Relaxed structures: WGeO4

Hydrostatic pressure was applied to WGeO4. The atoms and the lattice relaxed at each pressure.

WGeO4 (P4/mmm), unstable to distortion according to a learned potential, relaxed in PBEsol (Quantum ESPRESSO):
{"group": "P4/mmm", "cell": {"a": 3.421, "c": 4.907}, "sites": [["Ge", "1d", 0.5, 0.5, 0.5], ["O", "4i", 0, 0.5, 0.2416], ["W", "1a", 0, 0, 0]]}

WGeO4 (P4/mmm), at 3 GPa, relaxed in r2SCAN (VASP):
{"group": "P4/mmm", "cell": {"a": 3.415, "c": 4.893}, "sites": [["Ge", "1d", 0.5, 0.5, 0.5], ["O", "4i", 0, 0.5, 0.2461], ["W", "1a", 0, 0, 0]]}

WGeO4 (P4/mmm), at 3 GPa, relaxed in PBEsol (Quantum ESPRESSO):
{"group": "P4/mmm", "cell": {"a": 3.406, "c": 4.885}, "sites": [["Ge", "1d", 0.5, 0.5, 0.5], ["O", "4i", 0, 0.5, 0.2428], ["W", "1a", 0, 0, 0]]}

WGeO4 (P4/mmm), at 6 GPa, relaxed in r2SCAN (VASP):
{"group": "P4/mmm", "cell": {"a": 3.401, "c": 4.875}, "sites": [["Ge", "1d", 0.5, 0.5, 0.5], ["O", "4i", 0, 0.5, 0.2471], ["W", "1a", 0, 0, 0]]}

WGeO4 (P4/mmm), at 6 GPa, relaxed in PBEsol (Quantum ESPRESSO):
{"group": "P4/mmm", "cell": {"a": 3.393, "c": 4.866}, "sites": [["Ge", "1d", 0.5, 0.5, 0.5], ["O", "4i", 0, 0.5, 0.2439], ["W", "1a", 0, 0, 0]]}

WGeO4 (P4/mmm), at 12 GPa, relaxed in r2SCAN (VASP):
{"group": "P4/mmm", "cell": {"a": 3.376, "c": 4.843}, "sites": [["Ge", "1d", 0.5, 0.5, 0.5], ["O", "4i", 0, 0.5, 0.2489], ["W", "1a", 0, 0, 0]]}

WGeO4 (P4/mmm), at 12 GPa, relaxed in PBEsol (Quantum ESPRESSO):
{"group": "P4/mmm", "cell": {"a": 3.367, "c": 4.831}, "sites": [["Ge", "1d", 0.5, 0.5, 0.5], ["O", "4i", 0, 0.5, 0.2457], ["W", "1a", 0, 0, 0]]}
